Relaxed structures: Bi2Sb2SeTe5

In a sheet of Bi2Sb2SeTe5, every Bi atom was replaced by As or In. Each began in the structure of Bi2Sb2SeTe5, and the atoms and the in-plane lattice relaxed within its symmetry.

A sheet of As2Sb2SeTe5, relaxed in PBEsol (GPAW):
10
Lattice="4.064 0 0 0 7.0628 0 0 0 20.0197" pbc="T T F"
Te 2.032 1.059 6.411
Te 0 4.83 6.459
Sb 0 2.356 8.112
As 2.032 5.897 8.095
Te 0 6.954 9.953
Te 2.032 3.644 10.097
As 0 4.72 11.934
Sb 2.032 1.123 11.956
Se 2.032 5.771 13.32
Te 0 2.489 13.614

A sheet of In2Sb2SeTe5, relaxed in PBEsol (GPAW):
10
Lattice="4.1998 0 0 0 7.1033 0 0 0 20.2895" pbc="T T F"
Te 2.1 1.213 6.529
Te 0 4.78 6.552
Sb 0 2.402 8.188
In 2.1 5.915 8.179
Te 0 7.017 10.119
Te 2.1 3.625 10.187
Sb 2.1 1.121 12.111
In 0 4.764 12.144
Se 2.1 5.892 13.507
Te 0 2.339 13.78

A sheet of In2Sb2SeTe5, held on the lattice of Bi2Sb2SeTe5, relaxed in PBEsol (GPAW):
10
Lattice="4.246 0 0 0 7.3555 0 0 0 20.4958" pbc="T T F"
Te 2.123 1.244 6.726
Te 0 4.919 6.758
In 2.123 6.126 8.323
Sb 0 2.478 8.356
Te 0 7.245 10.217
Te 2.123 3.765 10.322
Sb 2.123 1.168 12.181
In 0 4.947 12.227
Se 2.123 6.121 13.537
Te 0 2.444 13.806
